Crystal record: C6H21GaN3P (Cc)

C6H21GaN3P was modelled from C6H21BN3P (Cc) by replacing B by Ga.

We optimised the atoms and lattice with plane-wave rVV10 in our DFT code, keeping the symmetry. We then ran the hybrid HISS (our DFT code) on the result.

Computing times, on virtual CPUs of a shared AMD EPYC server
Method | k-points | One run
rVV10 (our DFT code) | 3×3×3 | 1.9 min on 1 CPU
r2SCAN+D3(BJ) (VASP) | 3×3×3 | not given
HISS (our DFT code) | 2×2×2 | 73 s on 2 CPUs
HSE06+D3(BJ) (VASP) | 2×2×2 | not given
One run is the wall time to compute the 64-atom cell from scratch, at fixed geometry with those k-points, plus any analysis of its bands, orbitals and charges, which differs between methods. Semilocal runs correct the energies, forces and stresses of HSE06+D3(BJ) (VASP) for a coarse k-mesh, and a single run's time leaves them out.

The formation energy's elemental references include diamond-cubic C and orthorhombic P. HISS is a doubly range-separated hybrid on PBE, with exact exchange only at middle range.

The crystal is monoclinic (Cc). Its primitive cell in extended XYZ format, in Å:
64
Lattice="6.47 -5.5489 -0.2708 6.47 5.5489 -0.2708 -1.1376 0 7.9666" pbc="T T T"
H 6.54 2.571 1.844
H 5.972 -2.571 5.827
H 1.222 -0.576 1.957
H 0.653 0.576 5.941
H 9.176 2.832 2.232
H 8.607 -2.832 6.215
H 5.924 -0.391 6.345
H 6.492 0.391 2.362
H 6.758 0.348 -0.025
H 6.189 -0.348 3.958
H 5.05 1.165 6.459
H 5.619 -1.165 2.475
H 9.21 0.95 7.153
H 9.779 -0.95 3.17
H 8.253 -0.519 6.816
H 8.822 0.519 2.833
H 9.258 0.283 0.436
H 8.689 -0.283 4.419
H 6.042 4.517 -0.183
H 5.473 -4.517 3.8
H 3.852 4.021 6.433
H 4.421 -4.021 2.45
H 11.431 -0.126 5.98
H 12 0.126 1.996
H 6.281 4.254 4.247
H 6.85 -4.254 0.264
H 4.871 3.165 4.383
H 5.44 -3.165 0.4
H 6.519 2.495 4.456
H 7.087 -2.495 0.472
H 2.563 -0.041 7.059
H 3.132 0.041 3.076
H 3.553 -0.845 0.678
H 2.984 0.845 4.661
H 3.882 -1.085 7.668
H 4.451 1.085 3.685
H 8.772 2.214 4.967
H 9.341 -2.214 0.983
H 3.823 -2.52 5.687
H 4.392 2.52 1.704
H 2.492 -1.584 4.95
H 3.061 1.584 0.967
Ga 7.857 3.407 1.573
Ga 7.288 -3.407 5.556
C 5.863 0.566 6.884
C 6.431 -0.566 2.901
C 8.246 0.46 7.317
C 8.815 -0.46 3.334
C 4.845 4.419 6.693
C 5.414 -4.419 2.71
C 5.895 3.348 4.744
C 6.464 -3.348 0.761
C 2.792 -0.962 7.621
C 3.361 0.962 3.638
C 2.728 -2.41 5.641
C 3.297 2.41 1.657
N 7.151 1.27 6.753
N 7.72 -1.27 2.769
N 5.879 3.506 6.203
N 6.448 -3.506 2.219
N 2.206 -2.153 6.994
N 2.775 2.153 3.01
P 7.116 2.937 7.183
P 7.685 -2.937 3.2

Property | Method and value
Band gap (eV) | rVV10 gives 4.24, HISS gives 6.50
Formation energy (eV/atom) | rVV10 gives −0.135
Volume per atom (Å³) | rVV10 gives 8.88

In rVV10 the gap is nearly direct; the valence edge is mainly N p.

At 0 K, rVV10 finds no imaginary vibration at the zone centre.